Relaxed structures: Al3PAs2

Hydrostatic pressure was applied to Al3PAs2. The atoms and the lattice relaxed at each pressure.

Al3PAs2 (Imm2), relaxed in PBEsol+D3(BJ) (SIESTA):
{"group": "Imm2", "cell": {"a": 3.955, "b": 11.855, "c": 5.584}, "sites": [["Al", "2a", 0, 0, 0.9887], ["Al", "4d", 0, 0.3377, 0.0056], ["As", "4d", 0, 0.1659, 0.2493], ["P", "2b", 0, 0.5, 0.2515]]}

Al3PAs2 (Imm2), at 2 GPa, relaxed in r2SCAN (VASP):
{"group": "Imm2", "cell": {"a": 3.936, "b": 11.801, "c": 5.56}, "sites": [["Al", "2a", 0, 0, 0.9893], ["Al", "4d", 0, 0.3374, 0.0053], ["As", "4d", 0, 0.1659, 0.2495], ["P", "2b", 0, 0.5, 0.2511]]}

Al3PAs2 (Imm2), at 2 GPa, relaxed in PBEsol (VASP):
{"group": "Imm2", "cell": {"a": 3.937, "b": 11.802, "c": 5.559}, "sites": [["Al", "2a", 0, 0, 0.9888], ["Al", "4d", 0, 0.3377, 0.0055], ["As", "4d", 0, 0.1659, 0.2493], ["P", "2b", 0, 0.5, 0.2515]]}

Al3PAs2 (Imm2), at 2 GPa, relaxed in LDA (GPAW):
{"group": "Imm2", "cell": {"a": 3.91, "b": 11.719, "c": 5.52}, "sites": [["Al", "2a", 0, 0, 0.0107], ["Al", "4d", 0, 0.3375, 0.9947], ["As", "4d", 0, 0.166, 0.7506], ["P", "2b", 0, 0.5, 0.7486]]}

Al3PAs2 (Imm2), at 4 GPa, relaxed in r2SCAN (VASP):
{"group": "Imm2", "cell": {"a": 3.908, "b": 11.717, "c": 5.52}, "sites": [["Al", "2a", 0, 0, 0.9893], ["Al", "4d", 0, 0.3374, 0.0053], ["As", "4d", 0, 0.1659, 0.2494], ["P", "2b", 0, 0.5, 0.2513]]}

Al3PAs2 (Imm2), at 4 GPa, relaxed in PBEsol (VASP):
{"group": "Imm2", "cell": {"a": 3.908, "b": 11.714, "c": 5.517}, "sites": [["Al", "2a", 0, 0, 0.9888], ["Al", "4d", 0, 0.3377, 0.0055], ["As", "4d", 0, 0.1659, 0.2493], ["P", "2b", 0, 0.5, 0.2517]]}

Al3PAs2 (Imm2), at 4 GPa, relaxed in LDA (GPAW):
{"group": "Imm2", "cell": {"a": 3.882, "b": 11.635, "c": 5.48}, "sites": [["Al", "2a", 0, 0, 0.0108], ["Al", "4d", 0, 0.3375, 0.9947], ["As", "4d", 0, 0.166, 0.7507], ["P", "2b", 0, 0.5, 0.7484]]}

Al3PAs2 (Imm2), at 8 GPa, relaxed in r2SCAN (VASP):
{"group": "Imm2", "cell": {"a": 3.859, "b": 11.569, "c": 5.45}, "sites": [["Al", "2a", 0, 0, 0.9892], ["Al", "4d", 0, 0.3375, 0.0053], ["As", "4d", 0, 0.166, 0.2493], ["P", "2b", 0, 0.5, 0.2516]]}

Al3PAs2 (Imm2), at 8 GPa, relaxed in PBEsol (VASP):
{"group": "Imm2", "cell": {"a": 3.858, "b": 11.56, "c": 5.444}, "sites": [["Al", "2a", 0, 0, 0.9887], ["Al", "4d", 0, 0.3377, 0.0055], ["As", "4d", 0, 0.166, 0.2491], ["P", "2b", 0, 0.5, 0.252]]}

Al3PAs2 (Imm2), at 8 GPa, relaxed in LDA (GPAW):
{"group": "Imm2", "cell": {"a": 3.834, "b": 11.488, "c": 5.409}, "sites": [["Al", "2a", 0, 0, 0.9891], ["Al", "4d", 0, 0.3375, 0.0053], ["As", "4d", 0, 0.166, 0.2492], ["P", "2b", 0, 0.5, 0.2519]]}

Al3PAs2 (Imm2), at 8 GPa, relaxed in PBEsol+D3(BJ) (SIESTA):
{"group": "Imm2", "cell": {"a": 3.846, "b": 11.522, "c": 5.425}, "sites": [["Al", "2a", 0, 0, 0.9885], ["Al", "4d", 0, 0.3378, 0.0056], ["As", "4d", 0, 0.1659, 0.2491], ["P", "2b", 0, 0.5, 0.2522]]}
